Relaxed structures: GeSe

In a sheet of GeSe, every Se atom was replaced by S or Te. Each began in the structure of GeSe, and the atoms and the in-plane lattice relaxed within its symmetry.

A sheet of GeS, held on the lattice of GeSe, relaxed in PBEsol (VASP):
4
Lattice="4.0679 0 0 0 3.9419 0 0 0 15.7833" pbc="T T F"
Ge 0.445 0.985 6.696
S 2.075 2.956 6.764
S 0.041 0.985 9.019
Ge 2.479 2.956 9.087
